Relaxed structures: CdS

Films of CdS with (001) faces were cut to different thicknesses. Each has the bulk's composition, and bare surfaces. The in-plane lattice was held at the bulk's, and all atoms relaxed.

CdS (Fm-3m), relaxed in vdW-DF2 (SIESTA):
{"group": "Fm-3m", "cell": {"a": 5.69}, "sites": [["Cd", "4a", 0, 0, 0], ["S", "4b", 0, 0, 0.5]]}

The (001) surface of CdS (Fm-3m), 5.4 Å film, relaxed in PBEsol (GPAW):
4
Lattice="3.8121 0 0 0 3.8121 0 0 0 15.7112" pbc="T T F"
S 0 0 6.395
Cd 1.906 1.906 6.708
Cd 0 0 9.003
S 1.906 1.906 9.316

The (001) surface of CdS (Fm-3m), 5.4 Å film, relaxed in vdW-DF2 (SIESTA):
4
Lattice="4.0233 0 0 0 4.0233 0 0 0 15.7112" pbc="T T F"
S 0 0 6.355
Cd 2.012 2.012 6.646
Cd 0 0 9.065
S 2.012 2.012 9.356

The (001) surface of CdS (Fm-3m), 8.1 Å film, relaxed in PBEsol (GPAW):
6
Lattice="3.8121 0 0 0 3.8121 0 0 0 18.4223" pbc="T T F"
S 0 0 6.479
Cd 1.906 1.906 6.606
Cd 0 0 9.211
S 1.906 1.906 9.211
Cd 1.906 1.906 11.816
S 0 0 11.943

The (001) surface of CdS (Fm-3m), 8.1 Å film, relaxed in vdW-DF2 (SIESTA):
6
Lattice="4.0233 0 0 0 4.0233 0 0 0 18.4223" pbc="T T F"
S 0 0 6.373
Cd 2.012 2.012 6.462
Cd 0 0 9.211
S 2.012 2.012 9.211
S 0 0 12.049
Cd 2.012 2.012 11.961

The (001) surface of CdS (Fm-3m), 10.8 Å film, relaxed in PBEsol (GPAW):
8
Lattice="3.8121 0 0 0 3.8121 0 0 0 21.1335" pbc="T T F"
S 0 0 6.453
Cd 1.906 1.906 6.654
Cd 0 0 9.129
S 1.906 1.906 9.264
S 0 0 11.869
Cd 1.906 1.906 12.004
Cd 0 0 14.48
S 1.906 1.906 14.68

The (001) surface of CdS (Fm-3m), 10.8 Å film, relaxed in vdW-DF2 (SIESTA):
8
Lattice="4.0233 0 0 0 4.0233 0 0 0 21.1335" pbc="T T F"
S 0 0 6.262
Cd 2.012 2.012 6.445
Cd 0 0 9.036
S 2.012 2.012 9.177
S 0 0 11.956
Cd 2.012 2.012 12.097
Cd 0 0 14.689
S 2.012 2.012 14.871

The (001) surface of CdS (Fm-3m), 13.6 Å film, relaxed in PBEsol (GPAW):
10
Lattice="3.8121 0 0 0 3.8121 0 0 0 23.8446" pbc="T T F"
S 0 0 6.473
Cd 1.906 1.906 6.642
Cd 0 0 9.171
S 1.906 1.906 9.249
S 0 0 11.922
Cd 1.906 1.906 11.922
S 1.906 1.906 14.595
Cd 0 0 14.674
Cd 1.906 1.906 17.203
S 0 0 17.371

The (001) surface of CdS (Fm-3m), 13.6 Å film, relaxed in vdW-DF2 (SIESTA):
10
Lattice="4.0233 0 0 0 4.0233 0 0 0 23.8446" pbc="T T F"
S 0 0 6.217
Cd 2.012 2.012 6.357
Cd 0 0 9.016
S 2.012 2.012 9.096
S 0 0 11.922
Cd 2.012 2.012 11.922
S 2.012 2.012 14.749
Cd 0 0 14.828
Cd 2.012 2.012 17.488
S 0 0 17.627
